Crystal record: InRhCu10 (Cm)

This crystal was derived from RhCu5 (C2/m) by relaxing it anew from a structure of space group Amm2, then replacing 50% of the Rh by In in an ordered pattern.

How was it computed?
The geometry is from r2SCAN (VASP, 500 eV cutoff) under symmetry constraints. Values from PBEsol (Quantum ESPRESSO) and the machine-learned potential PET-OMAD-S follow a separate relaxation.

Computing times, on virtual CPUs of a shared Intel Xeon server
Method | k-points | One run
r2SCAN (VASP) | 7×7×5 | not given
r2SCAN (GPAW) | 7×7×5 | 6.4 min on 8 CPUs
PBEsol (Quantum ESPRESSO) | 7×7×5 | not given
PET-OMAD-S | n/a | under 1 s on 1 CPU
One run is the wall time to compute the 12-atom cell from scratch, at fixed geometry with those k-points, plus any analysis of its bands, orbitals and charges, which differs between methods.

The density of states is a broadened average over interpolated bands, and can be 20% or more from the value at the Fermi level itself.

What does the calculation predict?
Formation energy (eV/atom): r2SCAN gives 0.006, PBEsol gives 0.010, PET-OMAD-S gives 0.008
Volume per atom (Å³): r2SCAN gives 12.54, PBEsol gives 12.26, PET-OMAD-S gives 12.34
Bulk modulus (GPa): PET-OMAD-S gives 151
Density of states within 0.4 eV of E_F (states/eV per atom): r2SCAN gives 0.34, PBEsol gives 0.36

It has no band gap in r2SCAN, and the states at the Fermi level are mainly Cu d and Rh d.

What is known of its stability?
At 0 K, PET-OMAD-S finds no imaginary vibration in a supercell of 48 atoms. Its r2SCAN energy of mixing from RhCu5 and InCu5 in the Amm2 structure is −49 meV/atom.

Where are the atoms?
The crystal is monoclinic (Cm). Its primitive cell in extended XYZ format, in Å:
12
Lattice="4.2609 2.624 0.008 -4.2609 2.624 0.008 0 -1.2917 6.7234" pbc="T T T"
Cu 0 3.921 2.375
Cu 0 1.34 2.35
Cu 0 0.033 4.438
Cu 0 2.601 4.462
Cu -2.136 1.329 3.796
Cu 2.136 1.329 3.796
Cu -2.129 2.639 5.969
Cu 2.129 2.639 5.969
Cu -2.088 2.643 1.625
Cu 2.088 2.643 1.625
In 0 -0.007 0.058
Rh 0 2.616 0.031